Relaxed structures: InGa4AlN6

In InGa4AlN6, every Ga atom was replaced by B, Y or Sb. Each began in the structure of InGa4AlN6, and the atoms and the lattice relaxed within its symmetry.

InSb4AlN6 (P3m1), held on the lattice of InGa4AlN6, relaxed in PBEsol (VASP):
{"group": "P3m1", "cell": {"a": 3.222, "c": 15.833}, "sites": [["Al", "1a", 0, 0, 0.0229], ["In", "1b", "1/3", "2/3", 0.1698], ["N", "1a", 0, 0, 0.1341], ["N", "1a", 0, 0, 0.5541], ["N", "1a", 0, 0, 0.9003], ["N", "1b", "1/3", "2/3", 0.0065], ["N", "1b", "1/3", "2/3", 0.2953], ["N", "1b", "1/3", "2/3", 0.7578], ["Sb", "1a", 0, 0, 0.3542], ["Sb", "1a", 0, 0, 0.684], ["Sb", "1b", "1/3", "2/3", 0.4931], ["Sb", "1b", "1/3", "2/3", 0.878]]}
